Orthorhombic Zr2TiSnO8 from first principles

This crystal was modelled from TiO2 (I41/amd) by making a 1 + 1 superlattice of Ti and Zr (001) planes, then replacing 50% of the Ti by Sn in an ordered pattern.

Method
We optimised the atoms and lattice with plane-wave HSE06 in VASP, keeping the symmetry. We then ran RPA@r2SCAN (VASP) on the result. For comparison we relaxed it with r2SCAN (VASP).

Computing times, on virtual CPUs of a shared Intel Xeon server
Method | k-points | One run
HSE06 (VASP) | 3×3×3 | 5.7 min on 16 CPUs
r2SCAN (VASP) | 6×5×6 | 4.8 min on 2 CPUs
v2-sregTM (VASP) | 6×5×6 | 10 min on 1 CPU
mBJ (VASP) | 6×5×6 | 38 min on 1 CPU
HSE12 (VASP) | 3×3×3 | 7.6 min on 12 CPUs
RPA@r2SCAN (VASP) | n/a | 2 h on 16 CPUs
HSE06+BSE (VASP) | 5×5×5 | 15 min on 16 CPUs
One run is the wall time to compute the 12-atom cell from scratch, at fixed geometry with those k-points, plus any analysis of its bands, orbitals and charges, which differs between methods. Semilocal runs correct the energies, forces and stresses of HSE06 (VASP) for a coarse k-mesh, and a single run's time leaves them out. The time of a method with +BSE in its name includes its semilocal bands and screening, but not the run whose gap it borrows. The RPA's time for a cell covers about twenty starts of its program, on the primitive cell and several k-meshes, which count as one run.

The RPA's numerical error is about 5 meV per atom in a crystal with a clear gap and 15 in one without, or at times three times that, so it doesn't resolve smaller differences. The HSE06 k-mesh is coarse, which can put its gap about 0.05 eV off.

Structure
The crystal is orthorhombic (C222). Its primitive cell in extended XYZ format, in Å:
12
Lattice="-3.9196 3.9196 0 -3.9236 -3.9236 0 1.9598 -1.9598 5.2218" pbc="T T T"
O -1.962 -1.962 2.054
O -1.96 1.96 2.004
O -1.956 0.056 0.446
O -5.888 -0.06 0.446
O -1.904 0.004 4.776
O -2.02 -3.928 4.776
O 0 0 3.218
O -3.922 -0.002 3.168
Zr -1.939 0.02 2.611
Zr -1.984 -3.944 2.611
Sn -1.962 -1.962 0
Ti -1.96 1.96 0

Zr has 6 O at 2.03 to 2.17 Å; Ti has 6 O at 1.96 to 2.00 Å; Sn has 6 O at 2.05 to 2.07 Å.

Properties
Property | HSE06 | r2SCAN | RPA@r2SCAN
Band gap (eV) | 4.95 | 3.63 | n/a
Formation energy (eV/atom) | −3.025 | −3.149 | −3.036
Volume per atom (Å³) | 13.38 | 13.52 | n/a
Harmonic-mean electron mass (m_e) | n/a | 3.241 | n/a

In HSE06 the valence edge is mainly O p. Excitons were added by the Bethe-Salpeter equation (HSE06+BSE, in VASP), on r2SCAN bands moved rigidly to the gap of HSE06. A supercell's folded zone can make an indirect gap and its exciton count as direct. In tests, such excitons' binding energies lay 10 to 90% above those of published calculations. The ions are held still. In a polar crystal their screening weakens the real binding, at times severalfold if it is well under 1 eV. The equation's k-mesh and limited bands can put its refractive index 5% off, or 10% near the absorption edge. HSE06's gap is often 1 to 3 eV too narrow in a wide-gap crystal, and about 1 eV in a thin film, which puts the excitons too low by as much, and an index up to 15% too high. In HSE06+BSE, the lowest direct exciton's binding energy is 1.16 eV, the lowest bright exciton's energy is 4.09 eV and the mean refractive index at 589 nm is 2.11. The binding energy counts from the smallest direct gap, and that exciton is dark or weak.

Stability
At 0 K, local-orbital PBEsol in the program SIESTA finds no imaginary vibration at the zone centre. In RPA@r2SCAN (VASP), at the HSE06 geometry, this crystal's energy of mixing from ZrTiO4 and ZrSnO4 in the I-4m2 structure is 1.9 meV/atom.